Relaxed structures: CdSnSe2

One point defect at a time was put into CdSnSe2: Sn vacancy (site 2 of 2); Cd-on-Sn antisite (site 2 of 2). The perfect cell has 24 atoms. Its lattice was held, and the atoms relaxed.

CdSnSe2 (P-1), relaxed in GAM (VASP):
{"group": "P-1", "cell": {"a": 4.279, "b": 7.592, "c": 11.432, "alpha": 71.36, "beta": 79.31, "gamma": 89.98}, "sites": [["Cd", "1a", 0, 0, 0], ["Cd", "2i", 0.1772, 0.8687, 0.6536], ["Se", "2i", 0.0778, 0.3655, 0.8498], ["Se", "2i", 0.2705, 0.2507, 0.482], ["Se", "2i", 0.3938, 0.0952, 0.1818], ["Sn", "1e", 0.5, 0.5, 0], ["Sn", "2i", 0.3449, 0.6818, 0.3293]]}

A neutral Sn vacancy (site 2 of 2) in CdSnSe2 (P-1), 24-atom cell, relaxed in r2SCAN (our DFT code):
23
Lattice="-2.4149 -4.1374 6.7593 2.4185 -4.1447 -6.7625 8.3465 2.0695 6.7224" pbc="T T T"
Sn 1.209 -2.072 -3.381
Se 2.469 -4.104 -1.631
Cd 0.002 -4.141 -0.002
Sn 7.178 -4.131 -0.025
Sn 3.533 -2.08 -0.018
Cd 0 0 0
Se 1.196 -6.212 1.645
Se 1.289 -2.082 1.581
Se 8.315 -2.009 1.585
Se 4.794 -4.144 1.793
Se 4.796 -0.028 1.818
Cd 2.345 -4.11 3.347
Cd 2.358 -0.021 3.346
Cd 5.992 -6.191 3.374
Cd 6.005 -2.103 3.372
Se 3.554 -6.185 4.902
Se 3.556 -2.069 4.926
Se 0.035 -4.203 5.134
Se 7.061 -4.131 5.138
Se 7.154 -0.001 5.074
Sn 4.817 -4.132 6.737
Sn 1.172 -2.082 6.744
Se 5.881 -2.108 8.351

A neutral Sn vacancy (site 2 of 2) in CdSnSe2 (P-1), 24-atom cell, relaxed in PBEsol (our DFT code):
23
Lattice="-2.3852 -4.0999 6.6605 2.3885 -4.1053 -6.6627 8.2681 2.0498 6.6323" pbc="T T T"
Sn 1.194 -2.053 -3.331
Se 2.439 -4.072 -1.611
Cd 0.002 -4.103 -0.001
Sn 7.088 -4.092 -0.028
Sn 3.515 -2.057 -0.009
Cd 0 0 0
Se 1.191 -6.149 1.631
Se 1.262 -2.054 1.568
Se 8.242 -2.003 1.579
Se 4.742 -4.105 1.774
Se 4.749 -0.024 1.793
Cd 5.958 -6.135 3.339
Cd 2.299 -4.071 3.295
Cd 5.972 -2.084 3.335
Cd 2.313 -0.021 3.292
Se 3.522 -6.131 4.837
Se 3.529 -2.051 4.856
Se 7.081 -0.007 4.999
Se 0.03 -4.152 5.052
Se 7.009 -4.101 5.062
Sn 4.756 -4.098 6.639
Sn 1.183 -2.063 6.658
Se 5.832 -2.083 8.242

A neutral Cd-on-Sn antisite (site 2 of 2) in CdSnSe2 (P-1), 24-atom cell, relaxed in r2SCAN (our DFT code):
24
Lattice="-2.4149 -4.1374 6.7593 2.4185 -4.1447 -6.7625 8.3465 2.0695 6.7224" pbc="T T T"
Sn 1.209 -2.072 -3.381
Se 2.351 -4.175 -1.667
Sn 3.572 -6.212 0.003
Cd 0.002 -4.141 -0.002
Sn 3.603 -2.073 0.01
Cd 0 0 0
Se 8.418 -2.12 1.629
Se 1.201 -6.204 1.694
Se 1.097 -2.053 1.749
Se 4.824 -4.128 1.811
Se 4.864 0.006 1.803
Cd 2.374 -4.124 3.321
Cd 2.36 -0.019 3.325
Cd 5.99 -6.193 3.394
Cd -1.207 -2.069 3.38
Cd 5.976 -2.089 3.399
Se 3.486 -6.218 4.916
Se 3.526 -2.084 4.909
Se 7.253 -4.16 4.971
Se 7.149 -0.008 5.025
Se -0.068 -4.092 5.09
Sn 4.747 -4.139 6.709
Sn 4.778 0 6.716
Se 5.999 -2.037 8.387

A neutral Cd-on-Sn antisite (site 2 of 2) in CdSnSe2 (P-1), 24-atom cell, relaxed in PBEsol (our DFT code):
24
Lattice="-2.3852 -4.0999 6.6605 2.3885 -4.1053 -6.6627 8.2681 2.0498 6.6323" pbc="T T T"
Sn 1.194 -2.053 -3.331
Se 2.34 -4.145 -1.669
Sn 3.559 -6.154 0.018
Cd 0.002 -4.103 -0.001
Sn 3.558 -2.049 0.025
Cd 0 0 0
Se 8.321 -2.107 1.618
Se 1.189 -6.143 1.666
Se 1.093 -2.042 1.706
Se 4.766 -4.086 1.785
Se 4.793 0 1.773
Cd 2.327 -4.09 3.279
Cd -1.193 -2.05 3.33
Cd 2.315 -0.015 3.28
Cd 5.956 -6.14 3.35
Cd 5.944 -2.065 3.351
Se 3.505 -2.07 4.845
Se 3.478 -6.156 4.857
Se 7.178 -4.114 4.924
Se -0.05 -4.049 5.012
Se 7.083 -0.013 4.964
Sn 4.713 -4.107 6.605
Sn 4.712 -0.001 6.612
Se 5.931 -2.01 8.299

A neutral Cd-on-Sn antisite (site 2 of 2) in CdSnSe2 (P-1), 24-atom cell, relaxed in GAM (VASP):
24
Lattice="-2.5829 -4.2805 7.1402 2.5747 -4.2779 -7.1417 8.7528 2.1491 7.044" pbc="T T T"
Sn 1.287 -2.139 -3.571
Se 5.984 -2.174 -1.956
Se 2.263 -4.252 -1.512
Sn 3.789 -2.14 -0.159
Cd -0.004 -4.279 -0.001
Cd 0 0 0
Sn 3.665 -6.429 0.11
Se 9.067 -2.094 1.434
Se 1.346 -6.483 1.923
Se 5.107 -4.337 1.913
Se 1.055 -2.182 2.171
Cd 2.662 -4.228 3.372
Cd 6.261 -6.344 3.542
Cd 2.484 -0.065 3.5
Cd -1.291 -2.14 3.57
Cd 6.083 -2.181 3.671
Se 7.69 -4.227 4.872
Se 3.638 -2.072 5.129
Se 7.399 0.074 5.12
Se -0.323 -4.315 5.609
Sn 5.08 0.02 6.933
Sn 4.955 -4.269 7.201
Se 6.481 -2.157 8.554
Se 2.761 -4.235 8.998
